Relaxed structures: Cd

In pure Cd, a fraction x of the Cd atoms was replaced by Ag. Every composition used one cell of 8 atoms, and the atoms and the lattice relaxed.

Cd (Fm-3m), relaxed in vdW-DF-C09 (SIESTA):
{"group": "Fm-3m", "cell": {"a": 4.358}, "sites": [["Cd", "4a", 0, 0, 0]]}

Cd7Ag (Fm-3m), relaxed in PBEsol (VASP):
{"group": "Fm-3m", "cell": {"a": 8.636}, "sites": [["Ag", "4a", 0, 0, 0], ["Cd", "4b", 0, 0, 0.5], ["Cd", "24d", 0, 0.25, 0.25]]}

Cd7Ag (Fm-3m), relaxed in vdW-DF-C09 (SIESTA):
{"group": "Fm-3m", "cell": {"a": 8.607}, "sites": [["Ag", "4a", 0, 0, 0], ["Cd", "4b", 0, 0, 0.5], ["Cd", "24d", 0, 0.25, 0.25]]}

CdAg (P4/mmm), relaxed in r2SCAN (VASP):
{"group": "P4/mmm", "cell": {"a": 3.167, "c": 3.74}, "sites": [["Ag", "1d", 0.5, 0.5, 0.5], ["Cd", "1a", 0, 0, 0]]}

CdAg (P4/mmm), relaxed in PBEsol (VASP):
{"group": "P4/mmm", "cell": {"a": 3.116, "c": 3.739}, "sites": [["Ag", "1d", 0.5, 0.5, 0.5], ["Cd", "1a", 0, 0, 0]]}

CdAg (P4/mmm), relaxed in vdW-DF-C09 (SIESTA):
{"group": "P4/mmm", "cell": {"a": 3.179, "c": 3.587}, "sites": [["Ag", "1d", 0.5, 0.5, 0.5], ["Cd", "1a", 0, 0, 0]]}

CdAg3 (Pm-3m), relaxed in vdW-DF-C09 (SIESTA):
{"group": "Pm-3m", "cell": {"a": 4.115}, "sites": [["Ag", "3c", 0, 0.5, 0.5], ["Cd", "1a", 0, 0, 0]]}

Ag (Fm-3m), relaxed in vdW-DF-C09 (SIESTA):
{"group": "Fm-3m", "cell": {"a": 4.069}, "sites": [["Ag", "4a", 0, 0, 0]]}
